BaH2TeO2F4 (Pmn21)

The starting structure is a calculated one from the Open Quantum Materials Database.

Our DFT code relaxed the cell in HSE06, with our DFT code's soft PAW datasets, plane waves to 420 eV, Gaussian smearing of 0.02 eV. A copy was also relaxed with r2SCAN (our DFT code) and the machine-learned potential SevenNet-0.

Computing times, on virtual CPUs of a shared AMD EPYC server
Method | k-points | One run
HSE06 (our DFT code) | 3×3×5 | 89 s on 2 CPUs
HSE06 (VASP) | 2×2×3 | not given
r2SCAN (our DFT code) | 3×3×5 | 68 s on 1 CPU
rMS-RPBEl (VASP) | 3×3×5 | not given
r2SCAN+D3(BJ)-ATM (our DFT code) | 3×3×5 | 38 s on 1 CPU
HISS (our DFT code) | 2×2×3 | 1.7 min on 1 CPU
SevenNet-0 | n/a | under 1 s on 1 CPU
One run is the wall time to compute the 20-atom cell from scratch, at fixed geometry with those k-points, plus any analysis of its bands, orbitals and charges, which differs between methods. Semilocal runs correct the energies, forces and stresses of HSE06 (VASP) for a coarse k-mesh, and a single run's time leaves them out.

Spin-orbit coupling is left out of the properties listed below, though the crystal holds Te.

data_BaH2TeO2F4
_symmetry_space_group_name_H-M 'Pmn21'
_symmetry_Int_Tables_number 31
_cell_length_a 8.338
_cell_length_b 7.138
_cell_length_c 4.719
_cell_angle_alpha 90
_cell_angle_beta 90
_cell_angle_gamma 90
loop_
_atom_site_label
_atom_site_fract_x
_atom_site_fract_y
_atom_site_fract_z
H1 0.208 0.4567 0.1096
O1 0.1666 0.5091 0.2856
F1 0 0.2332 0.1044
F2 0 0.7044 0.6782
F3 0.1673 0.1361 0.5122
Te1 0 0.3551 0.4724
Ba1 0 0.8497 0.172

At 0 K, PBEsol in our DFT code finds no imaginary vibration at the zone centre.

Band gap (eV): HSE06 gives 6.49, r2SCAN gives 5.45
Formation energy (eV/atom): HSE06 gives −2.177, r2SCAN gives −2.270, SevenNet-0 gives −2.157
Volume per atom (Å³): HSE06 gives 14.05, r2SCAN gives 13.65, SevenNet-0 gives 14.12
Bulk modulus (GPa): SevenNet-0 gives 37
Shear modulus (GPa): SevenNet-0 gives 18
Debye temperature from elasticity (K): SevenNet-0 gives 275

In HSE06 the gap is nearly direct; the valence edge is mainly F p and O p.

The measured optical gap is 5.9 eV (quoted by Zhang et al., 2023; an optical onset is not the band gap), while HSE06 gives 6.49 eV.